Relaxed structures: CeO2

In CeO2, one Ce atom in 8 was replaced by La or Gd. All runs used one cell of 24 atoms, in which the atoms and the lattice relaxed.

La substituting for Ce in CeO2 (Fm-3m), 1 in 8, spin-polarized, relaxed in PBE (VASP):
{"group": "Fm-3m", "cell": {"a": 10.994}, "sites": [["Ce", "4b", 0, 0, 0.5], ["Ce", "24d", 0, 0.25, 0.25], ["La", "4a", 0, 0, 0], ["O", "32f", 0.1238, 0.1238, 0.3762], ["O", "32f", 0.1296, 0.1296, 0.1296]]}

Gd substituting for Ce in CeO2 (Fm-3m), 1 in 8, spin-polarized, relaxed in PBE (VASP):
{"group": "Fm-3m", "cell": {"a": 10.931}, "sites": [["Ce", "4b", 0, 0, 0.5], ["Ce", "24d", 0, 0.25, 0.25], ["Gd", "4a", 0, 0, 0], ["O", "32f", 0.1246, 0.1246, 0.3754], ["O", "32f", 0.1264, 0.1264, 0.1264]]}
